Relaxed structures: TiSSe

In a sheet of TiSSe, every Ti atom was replaced by V or Zr. Each began in the structure of TiSSe, and the atoms and the in-plane lattice relaxed within its symmetry.

A sheet of VSSe, spin-polarized, relaxed in PBEsol (VASP):
3
Lattice="3.1979 0 0 -1.599 2.7695 0 0 0 15.9387" pbc="T T F"
S 0 1.846 6.442
V 0 0 7.848
Se 1.599 0.923 9.482

A sheet of VSSe, held on the lattice of TiSSe, spin-polarized, relaxed in PBEsol (VASP):
3
Lattice="3.4134 0 0 -1.7067 2.9561 0 0 0 15.9862" pbc="T T F"
S 0 1.971 6.57
V 0 0 7.853
Se 1.707 0.985 9.426
